NiAu3Pb2 (Pmna)

The starting structure is that of Au2Pb (Pbcn), with the Au on one of its sites replaced by Ni.

Method
VASP relaxed the atoms and the lattice in PBE, with PBE PAW potentials (Ni_pv, Au, Pb_d), a 520 eV cutoff, Gaussian smearing of 0.1 eV and 4×5×3 k-points along the computed cell's own vectors. The spins are collinear and spin–orbit coupling is left out, so no moment has an orbital part. An atom's moment is the part within a sphere round it, so the atoms' moments needn't add up to the cell's. In a test, a search of spin orders like the one below ended with antiparallel spins for three in four known antiferromagnets, and with parallel ones for seven in eight ferromagnets.

Computing times, on virtual CPUs of a shared Intel Xeon server
Method | k-points | Work | Runs | Total CPU time
PBE (VASP) | 4×5×3 | 1 cell of 24 atoms, relaxed | 7 | 10 h
A total includes any relaxation, mostly from another method's geometry, and further runs for band edges, spin states, other properties or references, whose cells and meshes can differ.

A machine-learned potential finds that the relaxed structure, once disturbed, distorts and gains about 6 meV per atom or more. The PBE formation energy is against the pure elements, each relaxed by the same method, and has no fitted corrections. In a test on known compounds, such values lay typically 0.05 eV per atom from measured enthalpies, and over 0.18 in one case of ten.

Results
Property | Method and value
Net spin moment of the 24-atom cell | PBE gives 1.57 μB
Formation energy | PBE gives 0.030 eV/atom
Volume | PBE gives 20.60 Å³ per atom

In PBE the state given has parallel spins, and no gap or one of under 0.1 eV. Its spins started with sizes of 1.5 μB on Ni. The crystal was first relaxed from a start with parallel spins, and two other patterns of signs were then tried at that geometry. The first state is the one given. The nearest other had no atom with a moment of 0.1 μB or more, with a net moment of 0.00 μB for this cell, and lay 1 meV per atom of Ni above it. So small a difference leaves the true order open. The relaxation kept the symmetry of the atoms and their starting spins. Any distortions of under 0.02 Å were then averaged out. The crystal started in the space group Pbcn and ended in Pmna.

As the formation energy is positive, the crystal is unstable against its elements in this method.

Structure
The crystal is orthorhombic (Pmna). Its 24-atom cell in JSON:
{"lattice_angstrom": [[7.5934, 0.0, 0.0], [0.0, 5.8755, 0.0], [0.0, 0.0, 11.0812]], "species": ["Ni", "Ni", "Ni", "Ni", "Au", "Au", "Au", "Au", "Au", "Au", "Au", "Au", "Au", "Au", "Au", "Au", "Pb", "Pb", "Pb", "Pb", "Pb", "Pb", "Pb", "Pb"], "fractional": [[0.5, 0.5, 0.5], [0.0, 0.0, 0.0], [0.0, 0.0, 0.5], [0.5, 0.5, 0.0], [0.5, 0.5, 0.75], [0.0, 0.0, 0.25], [0.5, 0.5, 0.25], [0.0, 0.0, 0.75], [0.75, 0.25, 0.8972], [0.75, 0.25, 0.3972], [0.25, 0.25, 0.1028], [0.25, 0.25, 0.6028], [0.25, 0.75, 0.1028], [0.25, 0.75, 0.6028], [0.75, 0.75, 0.8972], [0.75, 0.75, 0.3972], [0.8661, 0.5, 0.6292], [0.6339, 0.0, 0.1292], [0.3661, 0.0, 0.3708], [0.1339, 0.5, 0.8708], [0.1339, 0.5, 0.3708], [0.3661, 0.0, 0.8708], [0.6339, 0.0, 0.6292], [0.8661, 0.5, 0.1292]]}

Spin moments in μB, in the same order of atoms:
PBE: 0.32 0.32 0.32 0.32 0.02 0.02 0.02 0.02 0.01 0.01 0.01 0.01 0.01 0.01 0.01 0.01 0.01 0.01 0.01 0.01 0.01 0.01 0.01 0.01